Crystal record: BaIn6Pb2 (P4/mmm)

BaIn6Pb2 was built from BaIn6Ga2 (P4/mmm) by replacing Ga by Al, then replacing Al by Pb.

How was it computed?
r2SCAN: meta-GGA DFT (our DFT code), gave the structure
HSE06: hybrid DFT (our DFT code), relaxed for itself
PBEsol: plane-wave DFT (our DFT code), relaxed for itself

Computing times, on virtual CPUs of a shared AMD EPYC server
Method | k-points | One run
r2SCAN (our DFT code) | 6×6×3 | 45 s on 1 CPU
r2SCAN (VASP) | 6×6×3 | not given
PBEsol (our DFT code) | 6×6×3 | 27 s on 1 CPU
r2SCAN+SOC (our DFT code) | 6×6×3 | 54 s on 2 CPUs
HSE03+SOC (our DFT code) | 6×6×3 | 2.7 min on 16 CPUs
HSE06 (our DFT code) | 6×6×3 | 44 s on 6 CPUs
One run is the wall time to compute the 9-atom cell from scratch, at fixed geometry with those k-points, plus any analysis of its bands, orbitals and charges, which differs between methods.

HSE06 tends to make a metal's bands too wide and its moments too large, so a GGA is often nearer to measurement. The density of states is a broadened average over interpolated bands, and can be 20% or more from the value at the Fermi level itself.

Where are the atoms?
{"space_group": "P4/mmm (No. 123)", "abc_angstrom": [4.762, 4.762, 12.074], "angles": [90, 90, 90], "sites": [["Pb", "2h", 0.5, 0.5, 0.1322], ["In", "1b", 0, 0, 0.5], ["In", "1d", 0.5, 0.5, 0.5], ["In", "4i", 0, 0.5, 0.3047], ["Ba", "1a", 0, 0, 0]]}

What does the calculation predict?
Property | r2SCAN | HSE06 | PBEsol
Formation energy (eV/atom) | −0.175 | −0.148 | −0.129
Volume per atom (Å³) | 30.43 | 30.74 | 29.46
Bulk modulus (GPa) | n/a | n/a | 30
Density of states at E_F (states/eV per atom) | 0.54 | 0.48 | 0.57
Highest phonon at Γ (cm⁻¹) | n/a | 109 | 112

It has no band gap in r2SCAN, and the states at the Fermi level are mainly In p and Pb p. It has none in HSE03+SOC or HSE06 either.

What is known of its stability?
At 0 K, PBEsol finds no imaginary vibration at the zone centre, though the machine-learned potential PET-OMAD-S finds it unstable, with imaginary vibration in a supercell of 36 atoms (down to 29i cm⁻¹).